Relaxed structures: MgZnAl4O8

In MgZnAl4O8, one Al atom in 8 was replaced by Cd, Sn or Pb. All runs used one cell of 28 atoms, in which the atoms and the lattice relaxed.

MgZnAl4O8 (I-4m2), relaxed in PBEsol (VASP):
{"group": "I-4m2", "cell": {"a": 5.729, "c": 8.101}, "sites": [["Al", "8i", 0, 0.2514, 0.8743], ["Mg", "2b", 0, 0, 0.5], ["O", "8i", 0, 0.222, 0.111], ["O", "8i", 0, 0.2772, 0.6386], ["Zn", "2c", 0, 0.5, 0.25]]}

Cd substituting for Al in MgZnAl4O8 (I-4m2), 1 in 8, spin-polarized, relaxed in PBEsol (VASP):
28
Lattice="-0.0741 4.1295 -4.1295 0 4.0773 4.0773 8.2337 -0.0742 0.0742" pbc="T T T"
O 0.86 5.001 -3.222
Al 0.977 3.082 -3.082
O 7.316 3.118 -3.118
O 2.864 2.988 -2.988
Al 7.183 5.035 -2.988
O 5.27 5.014 -2.899
Zn 6.182 1.99 -1.99
O 1.083 2.956 -1.172
O 2.943 1.146 -1.146
Al 2.984 3.096 -1.082
O 4.909 3.202 -1.092
Al 1.015 1.03 -1.03
O 3.139 5.043 -0.965
Al 5.102 5.096 -1.019
O 7.044 5.127 -1.05
Al 7.183 7.066 -0.958
O 5.27 6.977 -0.936
O 0.86 7.3 -0.924
O 7.312 0.827 -0.827
Mg 4.081 -0.025 0.025
Mg 0.001 4.085 -0.008
O 2.932 3.259 0.818
O 4.909 5.17 0.875
Al 2.984 5.159 0.982
Cd 5.131 3.027 1.051
O 1.083 5.249 1.121
O 7.323 2.791 1.287
Zn 2.026 2.033 2.044

Sn substituting for Al in MgZnAl4O8 (I-4m2), 1 in 8, relaxed in PBEsol (VASP):
28
Lattice="-0.074 4.1603 -4.1603 0 4.0924 4.0924 8.2318 -0.074 0.074" pbc="T T T"
O 0.862 5.031 -3.25
Al 0.977 3.104 -3.104
O 7.318 3.144 -3.144
O 2.861 3.006 -3.006
Al 7.192 5.057 -3.017
O 5.263 5.074 -2.933
Zn 6.185 2.011 -2.011
O 2.942 1.157 -1.157
O 1.081 2.973 -1.186
Al 2.976 3.114 -1.102
O 4.911 3.221 -1.086
O 7.046 5.169 -1.077
Al 1.016 1.037 -1.037
O 3.134 5.065 -0.972
Al 5.097 5.126 -1.034
O 5.263 7.025 -0.981
Al 7.192 7.11 -0.965
O 0.862 7.342 -0.939
O 7.314 0.829 -0.829
Mg 4.077 -0.034 0.034
Mg 0.008 4.113 -0.021
O 2.953 3.269 0.823
O 4.911 5.179 0.871
Sn 5.131 3.043 1.049
Al 2.976 5.194 0.978
O 1.081 5.279 1.119
O 7.299 2.813 1.279
Zn 2.018 2.036 2.056

Pb substituting for Al in MgZnAl4O8 (I-4m2), 1 in 8, spin-polarized, relaxed in PBEsol (VASP):
28
Lattice="-0.0966 4.1877 -4.1877 0 4.1025 4.1025 8.2497 -0.0966 0.0966" pbc="T T T"
Mg 3.991 4.135 -4.135
O 0.848 5.049 -3.275
Al 0.962 3.121 -3.121
O 7.329 3.139 -3.139
O 2.837 3.024 -3.024
Al 7.199 5.053 -3.007
O 5.282 5.021 -2.926
Zn 6.188 2.013 -2.013
O 2.942 1.161 -1.161
O 1.065 2.984 -1.206
O 4.884 3.239 -1.152
Al 2.956 3.135 -1.12
O 7.049 5.154 -1.051
Al 1.011 1.043 -1.043
O 3.122 5.101 -0.999
Al 5.094 5.138 -1.035
Al 7.199 7.11 -0.951
O 5.282 7.029 -0.918
O 0.848 7.378 -0.946
O 7.323 0.813 -0.813
Mg 0.017 4.119 -0.017
O 2.864 3.309 0.794
O 4.884 5.255 0.864
Al 2.956 5.222 0.967
Pb 5.134 3.042 1.061
O 1.065 5.308 1.119
O 7.393 2.771 1.332
Zn 2.005 2.047 2.056
